Tetragonal Ag2Cu3 from first principles

The starting structure is a calculated one from the Open Quantum Materials Database.

The geometry is from r2SCAN (our DFT code, 500 eV cutoff) under symmetry constraints. Values from PBEsol (our DFT code) and the machine-learned potential PET-OMAD-S follow a separate relaxation.

Computing times, on virtual CPUs of a shared AMD EPYC server
Method | k-points | One run
r2SCAN (our DFT code) | 12×12×12 | 55 s on 1 CPU
r2SCAN (VASP) | 12×12×12 | not given
PBEsol (our DFT code) | 12×12×12 | 50 s on 1 CPU
r2SCAN+SOC (our DFT code) | 12×12×12 | 2.3 min on 2 CPUs
MS0 (VASP) | 12×12×12 | not given
HSE06 (our DFT code) | 11×11×11 | 72 s on 12 CPUs
PET-OMAD-S | n/a | under 1 s on 1 CPU
One run is the wall time to compute the 5-atom cell from scratch, at fixed geometry with those k-points, plus any analysis of its bands, orbitals and charges, which differs between methods.

The density of states is a broadened average over interpolated bands, and can be 20% or more from the value at the Fermi level itself.

{"space_group": "I4/mmm (No. 139)", "abc_angstrom": [2.805, 2.805, 17.532], "angles": [90, 90, 90], "sites": [["Cu", "2a", 0, 0, 0], ["Cu", "4e", 0, 0, 0.4161], ["Ag", "4e", 0, 0, 0.1886]]}

Formation energy (eV/atom): r2SCAN gives 0.070, PBEsol gives 0.061, PET-OMAD-S gives 0.057
Volume per atom (Å³): r2SCAN gives 13.80, PBEsol gives 13.49, PET-OMAD-S gives 13.49
Bulk modulus (GPa): PBEsol gives 143, PET-OMAD-S gives 134
Density of states at E_F (states/eV per atom): r2SCAN gives 0.28, PBEsol gives 0.30
Shear modulus (GPa): PBEsol gives 35, PET-OMAD-S gives 33
Debye temperature from elasticity (K): PBEsol gives 265, PET-OMAD-S gives 258
Highest phonon at Γ (cm⁻¹): PBEsol gives 234, PET-OMAD-S gives 232

It has no band gap in r2SCAN. It has none in HSE06 either.

At 0 K, PBEsol finds no imaginary vibration at the zone centre. In r2SCAN it is unstable against its elements.